Computed properties of Pb2MgZnSe4 (Pm)

Pb2MgZnSe4 was built from Pb2CdZnSe4 (Pm; itself made from CdSe by substitution) by replacing Cd by Mg.

Our DFT code relaxed the cell in r2SCAN, with our DFT code's soft PAW datasets, plane waves to 500 eV, Gaussian smearing of 0.02 eV. A copy was also relaxed with the hybrid HSE06 (our DFT code), PBEsol (our DFT code) and the machine-learned potential PET-OMat-S.

Computing times, on virtual CPUs of a shared AMD EPYC server
Method | k-points | One run
r2SCAN (our DFT code) | 4×6×3 | 71 s on 1 CPU
r2SCAN (VASP) | 4×6×3 | not given
PBEsol (our DFT code) | 4×6×3 | 52 s on 1 CPU
GLLB-SC (GPAW) | 4×6×3 | not given
HSE06 (our DFT code) | 4×6×3 | 2.8 min on 2 CPUs
B1WC (VASP) | 2×4×2 | not given
PET-OMat-S | n/a | under 1 s on 1 CPU
One run is the wall time to compute the 8-atom cell from scratch, at fixed geometry with those k-points, plus any analysis of its bands, orbitals and charges, which differs between methods.

Spin-orbit coupling is left out of the properties listed below, though the crystal holds Pb.

The crystal is monoclinic (Pm). Its primitive cell in extended XYZ format, in Å:
8
Lattice="6.5334 0 0.0392 0 4.1679 0 0.0356 0 9.083" pbc="T T T"
Zn 0.012 2.084 1.336
Se 0.78 2.084 8.031
Se 3.952 0 6.434
Se 0.606 0 2.524
Se 4.076 2.084 1.17
Mg 3.373 2.084 7.786
Pb 0.235 0 6.175
Pb 3.419 0 2.973

Mg has 4 Se at 2.55 to 2.60 Å; Zn has 4 Se at 2.47 to 2.50 Å; Pb has 3 Se at 2.82 to 2.85 Å.

Property | r2SCAN | HSE06 | PBEsol | PET-OMat-S
Band gap (eV) | 1.62 | 2.11 | 1.17 | n/a
Formation energy (eV/atom) | −0.805 | −0.772 | −0.610 | −0.680
Volume per atom (Å³) | 30.92 | 31.27 | 29.80 | 31.75
Harmonic-mean electron mass (m_e) | 0.546 | 0.535 | 0.511 | n/a
Harmonic-mean hole mass (m_e) | 0.66 | 0.63 | 0.59 | n/a

In r2SCAN the gap is indirect; the valence edge is mainly Se p.

At 0 K, PET-OMat-S finds it unstable against strain.